Relaxed structures: IrNi3Ge2Si2

Biaxial strain was applied to IrNi3Ge2Si2 in the (001) plane. Positive strain is tensile. Indices refer to the conventional cell of the ordered crystal (Pm). The atoms and the rest of the lattice relaxed, so that the only stress is the imposed one.

IrNi3Ge2Si2 (Pm), +1% biaxial strain in the (001) plane, relaxed in PBEsol (Quantum ESPRESSO):
{"group": "Pm", "cell": {"a": 5.355, "b": 3.426, "c": 5.765, "beta": 90.23}, "sites": [["Ge", "1a", 0.6774, 0, 0.921], ["Ge", "1b", 0.812, 0.5, 0.4081], ["Ir", "1b", 0.0065, 0.5, 0.8108], ["Ni", "1a", 0.0164, 0, 0.1936], ["Ni", "1a", 0.4957, 0, 0.3089], ["Ni", "1b", 0.4881, 0.5, 0.6854], ["Si", "1a", 0.1875, 0, 0.576], ["Si", "1b", 0.3163, 0.5, 0.0961]]}

IrNi3Ge2Si2 (Pm), +2% biaxial strain in the (001) plane, relaxed in PBEsol (Quantum ESPRESSO):
{"group": "Pm", "cell": {"a": 5.408, "b": 3.46, "c": 5.705, "beta": 90.22}, "sites": [["Ge", "1a", 0.6787, 0, 0.9189], ["Ge", "1b", 0.8113, 0.5, 0.4057], ["Ir", "1b", 0.0069, 0.5, 0.8113], ["Ni", "1a", 0.017, 0, 0.1931], ["Ni", "1a", 0.4949, 0, 0.3101], ["Ni", "1b", 0.4874, 0.5, 0.6854], ["Si", "1a", 0.1868, 0, 0.5781], ["Si", "1b", 0.3169, 0.5, 0.0974]]}

IrNi3Ge2Si2 (Pm), +3% biaxial strain in the (001) plane, relaxed in PBEsol (Quantum ESPRESSO):
{"group": "Pm", "cell": {"a": 5.461, "b": 3.494, "c": 5.641, "beta": 90.24}, "sites": [["Ge", "1a", 0.6799, 0, 0.9168], ["Ge", "1b", 0.8104, 0.5, 0.4027], ["Ir", "1b", 0.0074, 0.5, 0.8115], ["Ni", "1a", 0.0177, 0, 0.1926], ["Ni", "1a", 0.494, 0, 0.3114], ["Ni", "1b", 0.4867, 0.5, 0.6855], ["Si", "1a", 0.1864, 0, 0.5804], ["Si", "1b", 0.3175, 0.5, 0.0991]]}

IrNi3Ge2Si2 (Pm), +3% biaxial strain in the (001) plane, other dimensions held, relaxed in PBEsol (Quantum ESPRESSO):
{"group": "Pm", "cell": {"a": 5.461, "b": 3.494, "c": 5.827, "beta": 90.26}, "sites": [["Ge", "1a", 0.6828, 0, 0.9201], ["Ge", "1b", 0.8095, 0.5, 0.408], ["Ir", "1b", 0.0096, 0.5, 0.809], ["Ni", "1a", 0.0156, 0, 0.1947], ["Ni", "1a", 0.4912, 0, 0.3069], ["Ni", "1b", 0.4897, 0.5, 0.6876], ["Si", "1a", 0.188, 0, 0.5783], ["Si", "1b", 0.3136, 0.5, 0.0954]]}
